Relaxed structures: Hf6VSb2

Hydrostatic pressure was applied to Hf6VSb2. The atoms and the lattice relaxed at each pressure.

Hf6VSb2 (P-62m), relaxed in BEEF-vdW (VASP):
{"group": "P-62m", "cell": {"a": 7.731, "c": 3.706}, "sites": [["Hf", "3f", 0, 0.6086, 0], ["Hf", "3g", 0, 0.2441, 0.5], ["Sb", "2d", "1/3", "2/3", 0.5], ["V", "1a", 0, 0, 0]]}

Hf6VSb2 (P-62m), at 1.5 GPa, relaxed in r2SCAN (VASP):
{"group": "P-62m", "cell": {"a": 7.643, "c": 3.693}, "sites": [["Hf", "3f", 0, 0.6062, 0], ["Hf", "3g", 0, 0.2426, 0.5], ["Sb", "2d", "1/3", "2/3", 0.5], ["V", "1a", 0, 0, 0]]}

Hf6VSb2 (P-62m), at 1.5 GPa, relaxed in PBEsol (GPAW):
{"group": "P-62m", "cell": {"a": 7.613, "c": 3.644}, "sites": [["Hf", "3f", 0, 0.6059, 0], ["Hf", "3g", 0, 0.2447, 0.5], ["Sb", "2d", "1/3", "2/3", 0.5], ["V", "1a", 0, 0, 0]]}

Hf6VSb2 (P-62m), at 1.5 GPa, relaxed in BEEF-vdW (VASP):
{"group": "P-62m", "cell": {"a": 7.703, "c": 3.685}, "sites": [["Hf", "3f", 0, 0.6079, 0], ["Hf", "3g", 0, 0.2445, 0.5], ["Sb", "2d", "1/3", "2/3", 0.5], ["V", "1a", 0, 0, 0]]}

Hf6VSb2 (P-62m), at 3 GPa, relaxed in r2SCAN (VASP):
{"group": "P-62m", "cell": {"a": 7.619, "c": 3.674}, "sites": [["Hf", "3f", 0, 0.6056, 0], ["Hf", "3g", 0, 0.2429, 0.5], ["Sb", "2d", "1/3", "2/3", 0.5], ["V", "1a", 0, 0, 0]]}

Hf6VSb2 (P-62m), at 3 GPa, relaxed in PBEsol (GPAW):
{"group": "P-62m", "cell": {"a": 7.59, "c": 3.625}, "sites": [["Hf", "3f", 0, 0.6055, 0], ["Hf", "3g", 0, 0.2451, 0.5], ["Sb", "2d", "1/3", "2/3", 0.5], ["V", "1a", 0, 0, 0]]}

Hf6VSb2 (P-62m), at 3 GPa, relaxed in BEEF-vdW (VASP):
{"group": "P-62m", "cell": {"a": 7.677, "c": 3.665}, "sites": [["Hf", "3f", 0, 0.6073, 0], ["Hf", "3g", 0, 0.2448, 0.5], ["Sb", "2d", "1/3", "2/3", 0.5], ["V", "1a", 0, 0, 0]]}

Hf6VSb2 (P-62m), at 6 GPa, relaxed in r2SCAN (VASP):
{"group": "P-62m", "cell": {"a": 7.575, "c": 3.638}, "sites": [["Hf", "3f", 0, 0.6048, 0], ["Hf", "3g", 0, 0.2435, 0.5], ["Sb", "2d", "1/3", "2/3", 0.5], ["V", "1a", 0, 0, 0]]}

Hf6VSb2 (P-62m), at 6 GPa, relaxed in PBEsol (GPAW):
{"group": "P-62m", "cell": {"a": 7.545, "c": 3.59}, "sites": [["Hf", "3f", 0, 0.6047, 0], ["Hf", "3g", 0, 0.2457, 0.5], ["Sb", "2d", "1/3", "2/3", 0.5], ["V", "1a", 0, 0, 0]]}

Hf6VSb2 (P-62m), at 6 GPa, relaxed in BEEF-vdW (VASP):
{"group": "P-62m", "cell": {"a": 7.63, "c": 3.627}, "sites": [["Hf", "3f", 0, 0.6064, 0], ["Hf", "3g", 0, 0.2455, 0.5], ["Sb", "2d", "1/3", "2/3", 0.5], ["V", "1a", 0, 0, 0]]}
